Relaxed structures: Ag2GaAlSe4

One point defect at a time was put into Ag2GaAlSe4: Al vacancy; Ag-on-Al antisite; Ag-on-Ga antisite. The perfect cell has 32 atoms. Its lattice was held, and the atoms relaxed.

A neutral Al vacancy in Ag2GaAlSe4 (I-4), 32-atom cell, relaxed in r2SCAN (VASP):
{"group": "I-4", "cell": {"a": 8.494, "c": 21.932}, "sites": [["Ag", "4e", 0, 0, 0.2613], ["Ag", "4f", 0, 0.5, 0.5029], ["Ag", "8g", 0.2389, 0.2473, 0.6262], ["Al", "2a", 0, 0, 0], ["Al", "2b", 0, 0, 0.5], ["Al", "2c", 0, 0.5, 0.25], ["Ga", "8g", 0.2427, 0.7529, 0.6284], ["Se", "8g", 0.0142, 0.7354, 0.1886], ["Se", "8g", 0.0149, 0.7233, 0.6905], ["Se", "8g", 0.0157, 0.2355, 0.4387], ["Se", "8g", 0.0179, 0.231, 0.9364]]}

A neutral Al vacancy in Ag2GaAlSe4 (I-4), 32-atom cell, relaxed in PBEsol (GPAW):
{"group": "I-4", "cell": {"a": 8.369, "c": 22.18}, "sites": [["Ag", "4e", 0, 0, 0.2669], ["Ag", "4f", 0, 0.5, 0.5027], ["Ag", "8g", 0.2316, 0.2392, 0.6304], ["Al", "2a", 0, 0, 0], ["Al", "2b", 0, 0, 0.5], ["Al", "2c", 0, 0.5, 0.25], ["Ga", "8g", 0.2435, 0.7467, 0.6291], ["Se", "8g", 0.0058, 0.2349, 0.9354], ["Se", "8g", 0.0073, 0.7432, 0.1904], ["Se", "8g", 0.0156, 0.2391, 0.4377], ["Se", "8g", 0.0175, 0.7117, 0.6945]]}

A neutral Ag-on-Al antisite in Ag2GaAlSe4 (I-4), 32-atom cell, relaxed in r2SCAN (VASP):
{"group": "I-4", "cell": {"a": 8.494, "c": 21.932}, "sites": [["Ag", "2d", 0, 0.5, 0.75], ["Ag", "4e", 0, 0, 0.2538], ["Ag", "4f", 0, 0.5, 0.5075], ["Ag", "8g", 0.2468, 0.7476, 0.3775], ["Al", "2a", 0, 0, 0], ["Al", "2b", 0, 0, 0.5], ["Al", "2c", 0, 0.5, 0.25], ["Ga", "8g", 0.2414, 0.2489, 0.3757], ["Se", "8g", 0.0128, 0.746, 0.6827], ["Se", "8g", 0.0141, 0.2392, 0.4422], ["Se", "8g", 0.0169, 0.7331, 0.1882], ["Se", "8g", 0.0195, 0.228, 0.9361]]}

A neutral Ag-on-Al antisite in Ag2GaAlSe4 (I-4), 32-atom cell, relaxed in PBEsol (GPAW):
{"group": "I-4", "cell": {"a": 8.369, "c": 22.18}, "sites": [["Ag", "2d", 0, 0.5, 0.75], ["Ag", "4e", 0, 0, 0.2538], ["Ag", "4f", 0, 0.5, 0.5065], ["Ag", "8g", 0.2446, 0.7453, 0.3772], ["Al", "2a", 0, 0, 0], ["Al", "2b", 0, 0, 0.5], ["Al", "2c", 0, 0.5, 0.25], ["Ga", "8g", 0.2433, 0.2471, 0.3752], ["Se", "8g", 0.0067, 0.746, 0.6835], ["Se", "8g", 0.012, 0.2425, 0.4418], ["Se", "8g", 0.0138, 0.2321, 0.936], ["Se", "8g", 0.0138, 0.7378, 0.1886]]}

A neutral Ag-on-Ga antisite in Ag2GaAlSe4 (I-4), 32-atom cell, relaxed in r2SCAN (VASP):
{"group": "I-4", "cell": {"a": 8.494, "c": 21.932}, "sites": [["Ag", "2b", 0, 0, 0.5], ["Ag", "4e", 0, 0, 0.2581], ["Ag", "4f", 0, 0.5, 0.0042], ["Ag", "8g", 0.2458, 0.7512, 0.1269], ["Al", "8g", 0.2417, 0.2498, 0.1258], ["Ga", "2a", 0, 0, 0], ["Ga", "2c", 0, 0.5, 0.25], ["Ga", "2d", 0, 0.5, 0.75], ["Se", "8g", 0.0156, 0.259, 0.1913], ["Se", "8g", 0.0156, 0.7543, 0.432], ["Se", "8g", 0.0177, 0.7656, 0.9373], ["Se", "8g", 0.0201, 0.2712, 0.6847]]}

A neutral Ag-on-Ga antisite in Ag2GaAlSe4 (I-4), 32-atom cell, relaxed in PBEsol (GPAW):
{"group": "I-4", "cell": {"a": 8.369, "c": 22.18}, "sites": [["Ag", "2b", 0, 0, 0.5], ["Ag", "4e", 0, 0, 0.2571], ["Ag", "4f", 0, 0.5, 0.0041], ["Ag", "8g", 0.2438, 0.7537, 0.1268], ["Al", "8g", 0.2434, 0.2519, 0.1252], ["Ga", "2a", 0, 0, 0], ["Ga", "2c", 0, 0.5, 0.25], ["Ga", "2d", 0, 0.5, 0.75], ["Se", "8g", 0.0097, 0.7542, 0.4328], ["Se", "8g", 0.0137, 0.2554, 0.1908], ["Se", "8g", 0.0148, 0.2668, 0.6846], ["Se", "8g", 0.0151, 0.7607, 0.9377]]}
